Computed properties of Ti2Ir2Rh3Pt (Fmmm)

Ti2Ir2Rh3Pt was derived from TiIrPt2 (P4/mmm) by replacing 75% of the Pt by Rh in an ordered pattern.

r2SCAN: meta-GGA DFT (our DFT code), gave the structure
HSE06: hybrid DFT (our DFT code), relaxed for itself
PBEsol: plane-wave DFT (our DFT code), relaxed for itself
RPA@r2SCAN: random-phase approximation (VASP), at the r2SCAN geometry

Computing times, on virtual CPUs of a shared AMD EPYC server
Method | k-points | One run
r2SCAN (our DFT code) | 9×9×9 | 95 s on 1 CPU
PBEsol (our DFT code) | 9×9×9 | 68 s on 1 CPU
HSE06 (our DFT code) | 7×7×7 | 52 s on 6 CPUs
HSEsol (our DFT code) | 7×7×7 | 76 s on 6 CPUs
RPA@r2SCAN (VASP) | n/a | not given
One run is the wall time to compute the 8-atom cell from scratch, at fixed geometry with those k-points, plus any analysis of its bands, orbitals and charges, which differs between methods. The RPA's time for a cell covers about twenty starts of its program, on the primitive cell and several k-meshes, which count as one run.

The RPA's numerical error is about 5 meV per atom in a crystal with a clear gap and 15 in one without, or at times three times that, so it doesn't resolve smaller differences. HSE06 tends to make a metal's bands too wide and its moments too large, so a GGA is often nearer to measurement. The density of states is a broadened average over interpolated bands, and can be 20% or more from the value at the Fermi level itself.

The crystal is orthorhombic (Fmmm). Its primitive cell in POSCAR format:
Ti2Ir2Rh3Pt
1.0
-3.8402 3.8193 0
-3.8402 -3.8193 0
3.8402 0 3.8728
Ti Ir Rh Pt
2 2 3 1
Direct
0 0 0
0.5 0.5 0
0 0.5 0
0.5 0 0
0.5 0 0.5
0 0.5 0.5
0 0 0.5
0.5 0.5 0.5

Property | r2SCAN | HSE06 | PBEsol | RPA@r2SCAN
Formation energy (eV/atom) | −0.772 | −0.878 | −0.730 | −0.734
Volume per atom (Å³) | 14.20 | 14.01 | 13.98 | n/a
Bulk modulus (GPa) | n/a | 291 | 285 | n/a
Density of states within 0.4 eV of E_F (states/eV per atom) | 0.64 | 0.43 | 0.69 | n/a
Shear modulus (GPa) | n/a | 179 | 171 | n/a
Debye temperature from elasticity (K) | n/a | 480 | 469 | n/a

It has no band gap in r2SCAN, and the states at the Fermi level are mainly Rh d and Ir d. It has none in HSE06 or HSEsol either.

At 0 K, r2SCAN finds no imaginary vibration at the zone centre. Its r2SCAN energy of mixing from TiIrPt2 and TiIrRh2 in the P4/mmm structure is −21 meV/atom. In RPA@r2SCAN (VASP), at the r2SCAN geometry, this crystal's energy of mixing from TiIrPt2 and TiIrRh2 in the P4/mmm structure is −31.8 meV/atom.